Relaxed structures: FeCSi

In FeCSi, the spins of the Fe atoms were started parallel, alternating in sign from one plane of Fe to the next, or absent. Indices refer to the conventional cell of the ordered crystal (C2/m). The atoms, the lattice and the sizes of the moments relaxed in each state.

FeCSi (C2/m), spins ferromagnetic, unstable to distortion according to a learned potential, relaxed in r2SCAN (VASP):
{"group": "C2/m", "cell": {"a": 7.241, "b": 2.965, "c": 5.52, "beta": 105.74}, "sites": [["C", "4i", 0.0105, 0.5, 0.3713], ["Fe", "4i", 0.2032, 0, 0.3007], ["Si", "4i", 0.1178, 0, 0.8671]]}

FeCSi (C2/m), spins ferromagnetic, unstable to distortion according to a learned potential, relaxed in PBEsol (GPAW):
{"group": "C2/m", "cell": {"a": 7.158, "b": 2.969, "c": 5.554, "beta": 106.55}, "sites": [["C", "4i", 0.0168, 0.5, 0.3754], ["Fe", "4i", 0.209, 0, 0.3029], ["Si", "4i", 0.1167, 0, 0.8685]]}

FeCSi (C2/m), spins alternating (010) planes, relaxed in r2SCAN (VASP):
{"group": "C2/m", "cell": {"a": 7.2, "b": 2.989, "c": 5.53, "beta": 106.72}, "sites": [["C", "4i", 0.0158, 0.5, 0.3731], ["Fe", "4i", 0.209, 0, 0.3016], ["Si", "4i", 0.1162, 0, 0.8669]]}

FeCSi (C2/m), spins alternating (010) planes, relaxed in PBEsol (GPAW):
{"group": "C2/m", "cell": {"a": 7.16, "b": 2.977, "c": 5.546, "beta": 106.75}, "sites": [["C", "4i", 0.0174, 0.5, 0.3751], ["Fe", "4i", 0.2099, 0, 0.3031], ["Si", "4i", 0.1164, 0, 0.868]]}

FeCSi (C2/m), no spin, relaxed in r2SCAN (VASP):
{"group": "C2/m", "cell": {"a": 7.126, "b": 2.995, "c": 5.538, "beta": 107.08}, "sites": [["C", "4i", 0.0163, 0.5, 0.3731], ["Fe", "4i", 0.212, 0, 0.3018], ["Si", "4i", 0.1157, 0, 0.8679]]}

FeCSi (C2/m), no spin, relaxed in PBEsol (GPAW):
{"group": "C2/m", "cell": {"a": 7.131, "b": 2.981, "c": 5.548, "beta": 106.8}, "sites": [["C", "4i", 0.0177, 0.5, 0.3751], ["Fe", "4i", 0.2107, 0, 0.3034], ["Si", "4i", 0.1164, 0, 0.8683]]}
